Relaxed structures: La2ZnSnO6

In La2ZnSnO6, every Zn atom was replaced by Ca, Cu or Hg. Each began in the structure of La2ZnSnO6, and the atoms and the lattice relaxed within its symmetry.

La2ZnSnO6 (R-3), unstable to distortion according to a learned potential, relaxed in PBE (VASP):
{"group": "R-3", "cell": {"a": 5.808, "c": 13.842}, "sites": [["La", "6c", 0, 0, 0.2491], ["O", "18f", 0.007, 0.5964, 0.7507], ["Sn", "3a", 0, 0, 0], ["Zn", "3b", 0, 0, 0.5]]}
